Relaxed structures: Sc2ZrTaN4

In Sc2ZrTaN4, every Sc atom was replaced by Al, Er or Lu. Each began in the structure of Sc2ZrTaN4, and the atoms and the lattice relaxed within its symmetry.

Al2ZrTaN4 (P2/m), relaxed in PBEsol (VASP):
{"group": "P2/m", "cell": {"a": 5.115, "b": 2.949, "c": 5.449, "beta": 108.27}, "sites": [["Al", "1a", 0, 0, 0], ["Al", "1e", 0.5, 0.5, 0], ["N", "2m", 0.2668, 0, 0.7834], ["N", "2n", 0.2448, 0.5, 0.2175], ["Ta", "1g", 0.5, 0, 0.5], ["Zr", "1f", 0, 0.5, 0.5]]}

Lu2ZrTaN4 (P2/m), relaxed in PBEsol (VASP):
{"group": "P2/m", "cell": {"a": 5.568, "b": 3.212, "c": 5.62, "beta": 109.22}, "sites": [["Lu", "1a", 0, 0, 0], ["Lu", "1e", 0.5, 0.5, 0], ["N", "2m", 0.2522, 0, 0.7377], ["N", "2n", 0.2613, 0.5, 0.2655], ["Ta", "1g", 0.5, 0, 0.5], ["Zr", "1f", 0, 0.5, 0.5]]}

Lu2ZrTaN4 (P2/m), held on the lattice of Sc2ZrTaN4, relaxed in r2SCAN (VASP):
{"group": "P2/m", "cell": {"a": 5.484, "b": 3.163, "c": 5.523, "beta": 109.26}, "sites": [["Lu", "1a", 0, 0, 0], ["Lu", "1e", 0.5, 0.5, 0], ["N", "2m", 0.2518, 0, 0.7388], ["N", "2n", 0.2603, 0.5, 0.2641], ["Ta", "1g", 0.5, 0, 0.5], ["Zr", "1f", 0, 0.5, 0.5]]}

Lu2ZrTaN4 (P2/m), held on the lattice of Sc2ZrTaN4, relaxed in PBEsol (VASP):
{"group": "P2/m", "cell": {"a": 5.445, "b": 3.14, "c": 5.48, "beta": 109.24}, "sites": [["Lu", "1a", 0, 0, 0], ["Lu", "1e", 0.5, 0.5, 0], ["N", "2m", 0.2523, 0, 0.739], ["N", "2n", 0.2603, 0.5, 0.264], ["Ta", "1g", 0.5, 0, 0.5], ["Zr", "1f", 0, 0.5, 0.5]]}
